Relaxed structures: SrB6

Films of SrB6 with (110) faces were cut to different thicknesses. Each has the bulk's composition, and bare surfaces. The in-plane lattice was held at the bulk's, and all atoms relaxed.

The (110) surface of SrB6 (Pm-3m), 5.9 Å film, relaxed in PBEsol (Quantum ESPRESSO):
14
Lattice="4.1726 0 0 0 5.901 0 0 0 17.704" pbc="T T F"
B 2.086 0.816 6.535
B 2.086 5.085 6.535
B 0.826 0 7.37
B 3.347 0 7.37
Sr 0 2.95 7.36
B 2.086 0.839 8.295
B 2.086 5.062 8.295
B 2.086 2.112 9.409
B 2.086 3.789 9.409
Sr 0 0 10.344
B 0.826 2.95 10.334
B 3.347 2.95 10.334
B 2.086 2.135 11.169
B 2.086 3.766 11.169

The (110) surface of SrB6 (Pm-3m), 8.8 Å film, relaxed in PBEsol (Quantum ESPRESSO):
21
Lattice="4.1726 0 0 0 5.901 0 0 0 20.6535" pbc="T T F"
B 2.086 0.813 6.528
B 2.086 5.088 6.528
B 0.827 0 7.368
B 3.345 0 7.368
Sr 0 2.95 7.358
B 2.086 0.847 8.293
B 2.086 5.054 8.293
B 2.086 2.081 9.452
B 2.086 3.82 9.452
Sr 0 0 10.327
B 0.844 2.95 10.327
B 3.329 2.95 10.327
B 2.086 2.081 11.202
B 2.086 3.82 11.202
B 2.086 0.847 12.36
B 2.086 5.054 12.36
B 0.827 0 13.285
B 3.345 0 13.285
Sr 0 2.95 13.295
B 2.086 0.813 14.125
B 2.086 5.088 14.125

The (110) surface of SrB6 (Pm-3m), 11.8 Å film, relaxed in PBEsol (Quantum ESPRESSO):
28
Lattice="4.1726 0 0 0 5.901 0 0 0 23.6029" pbc="T T F"
B 2.086 0.816 6.526
B 2.086 5.085 6.526
B 0.827 0 7.367
B 3.345 0 7.367
Sr 0 2.95 7.367
B 2.086 0.85 8.287
B 2.086 5.051 8.287
B 2.086 2.08 9.45
B 2.086 3.821 9.45
Sr 0 0 10.324
B 0.845 2.95 10.324
B 3.327 2.95 10.324
B 2.086 2.074 11.201
B 2.086 3.827 11.201
B 2.086 0.877 12.402
B 2.086 5.024 12.402
B 0.845 0 13.278
B 3.327 0 13.278
Sr 0 2.95 13.279
B 2.086 0.871 14.153
B 2.086 5.03 14.153
B 2.086 2.1 15.316
B 2.086 3.801 15.316
Sr 0 0 16.236
B 0.827 2.95 16.236
B 3.345 2.95 16.236
B 2.086 2.135 17.077
B 2.086 3.766 17.077

The (110) surface of SrB6 (Pm-3m), 14.7 Å film, relaxed in PBEsol (Quantum ESPRESSO):
35
Lattice="4.1726 0 0 0 5.901 0 0 0 26.5524" pbc="T T F"
B 2.086 0.815 6.524
B 2.086 5.086 6.524
B 0.827 0 7.365
B 3.345 0 7.365
Sr 0 2.95 7.37
B 2.086 0.85 8.285
B 2.086 5.051 8.285
B 2.086 2.08 9.448
B 2.086 3.821 9.448
Sr 0 0 10.326
B 0.845 2.95 10.323
B 3.327 2.95 10.323
B 2.086 2.073 11.2
B 2.086 3.827 11.2
B 2.086 0.877 12.399
B 2.086 5.024 12.399
B 0.846 0 13.276
B 3.326 0 13.276
Sr 0 2.95 13.276
B 2.086 0.877 14.153
B 2.086 5.024 14.153
B 2.086 2.073 15.353
B 2.086 3.827 15.353
Sr 0 0 16.226
B 0.845 2.95 16.23
B 3.327 2.95 16.23
B 2.086 2.08 17.104
B 2.086 3.821 17.104
B 2.086 0.85 18.267
B 2.086 5.051 18.267
B 0.827 0 19.188
B 3.345 0 19.188
Sr 0 2.95 19.182
B 2.086 0.815 20.028
B 2.086 5.086 20.028
